Monoclinic Y4SiPTe2 from first principles

Y4SiPTe2 was built from Y4SiPSe2 (P2/m) by replacing Se by Te.

We optimised the atoms and lattice with plane-wave r2SCAN in our DFT code, keeping the symmetry. For comparison we relaxed it with PBEsol (our DFT code), the machine-learned potential PET-OMat-S and TM (VASP).

Computing times, on virtual CPUs of a shared AMD EPYC server
Method | k-points | One run
r2SCAN (our DFT code) | 6×10×6 | 2 min on 1 CPU
PBEsol (our DFT code) | 6×10×6 | 66 s on 1 CPU
revTPSS (VASP) | 6×10×6 | not given
TM (VASP) | 6×10×6 | not given
HSE06 (our DFT code) | 5×8×5 | 50 s on 6 CPUs
PET-OMat-S | n/a | under 1 s on 1 CPU
One run is the wall time to compute the 8-atom cell from scratch, at fixed geometry with those k-points, plus any analysis of its bands, orbitals and charges, which differs between methods.

The formation energy's elemental references include orthorhombic P. TM is Tao and Mo's meta-GGA, which comes from an expansion of the density matrix. The density of states is a broadened average over interpolated bands, and can be 20% or more from the value at the Fermi level itself.

Monoclinic, P2/m (No. 10), with a = 7.245 Å, b = 4.182 Å, c = 7.460 Å, β = 108.9°
Si 1a (0, 0, 0)
P 1e (1/2, 1/2, 0)
Te 1f (0, 1/2, 1/2), 1g (1/2, 0, 1/2)
Y 2m (0.738, 0, 0.214), 2n (0.239, 1/2, 0.217)

At 0 K, PBEsol finds no imaginary vibration at the zone centre.

Property | r2SCAN | PBEsol | PET-OMat-S | TM
Formation energy (eV/atom) | −1.585 | −1.408 | −1.379 | −1.444
Volume per atom (Å³) | 26.73 | 25.60 | 26.65 | 26.01
Bulk modulus (GPa) | 71 | 73 | 65 | n/a
Density of states within 0.4 eV of E_F (states/eV per atom) | 0.27 | 0.28 | n/a | 0.28
Shear modulus (GPa) | 47 | 46 | 41 | n/a
Debye temperature from elasticity (K) | 331 | 325 | 309 | n/a

It has no band gap in r2SCAN, and the states at the Fermi level are mainly Y d. It has none in HSE06 either.